AgCoZr2F11 (P-1)

The starting structure is that of NaCuZr2F11 (P-1), with Cu replaced by Co, and Na replaced by Ag.

Method
VASP relaxed the atoms and the lattice in PBE+U, with PBE PAW potentials (F, Co, Zr_sv, Ag), a 520 eV cutoff, Gaussian smearing of 0.05 eV, U = 3.32 eV on Co d and 4×5×3 k-points along the computed cell's own vectors. r2SCAN was run once at that geometry, with no U, from the same starting spins. The spins are collinear and spin–orbit coupling is left out, so no moment has an orbital part. An atom's moment is the part within a sphere round it, so the atoms' moments needn't add up to the cell's. In a test, such moments on V to Ni lay typically 0.2 to 0.4 μB from measured ordered moments.

Computing times, on virtual CPUs of a shared Intel Xeon server
Method | k-points | Work | Runs | Total CPU time
PBE+U (VASP) | 4×5×3 | 1 cell of 15 atoms, relaxed | 2 | 70 min
r2SCAN (VASP) | 4×5×3 | 1 cell of 15 atoms, fixed geometry | 1 | 3.3 h
A total includes any relaxation, mostly from another method's geometry, and further runs for band edges, spin states, other properties or references, whose cells and meshes can differ.

The PBE+U formation energy is against the pure elements, each relaxed by the same method but with no U on Co. It includes the fitted corrections of Wang et al. (2021) that the Materials Project uses: −0.462 eV for each F and −1.638 eV for each Co. In a test on known compounds, such values lay typically 0.05 eV per atom from measured enthalpies, and over 0.18 in one case of ten. It doesn't show whether the crystal is stable against other compounds.

Structure
The crystal is triclinic, P-1 (No. 2), with a = 5.790 Å, b = 5.836 Å, c = 7.856 Å, α = 69.8°, β = 69.7°, γ = 73.3°. These and the sites are of the conventional cell, and the computed one has 15 atoms.

Element | Site | Position | Spin moment in PBE+U (μB) | Spin moment in r2SCAN (μB)
F | 2i | 0.2562, 0.3069, 0.8828 | 0.00 | 0.00
F | 2i | 0.1981, 0.7735, 0.3148 | 0.02 | 0.02
F | 2i | 0.7579, 0.1806, 0.3253 | 0.02 | 0.03
F | 2i | 0.6459, 0.3174, 0.0083 | 0.00 | 0.00
F | 2i | 0.2311, 0.2554, 0.3499 | 0.02 | 0.02
F | 1h | 1/2, 1/2, 1/2 | 0.00 | 0.00
Co | 1b | 0, 0, 1/2 | 2.82 | 2.80
Zr | 2i | 0.4870, 0.4852, 0.2423 | 0.01 | 0.01
Ag | 1a | 0, 0, 0 | 0.00 | 0.00

Results
Net spin moment of the 15-atom cell: PBE+U gives 3.00 μB, r2SCAN gives 3.00 μB
Formation energy: PBE+U gives −3.383 eV/atom
Volume: PBE+U gives 15.28 Å³ per atom

In PBE+U the state given has parallel spins, and a gap at the computed k-points. Its spins started with sizes of 4 μB on Co. The crystal was relaxed from a start with parallel spins. No other order was tried, so the true one is left open. The relaxation kept the symmetry of the atoms and their starting spins. Any distortions of under 0.02 Å were then averaged out.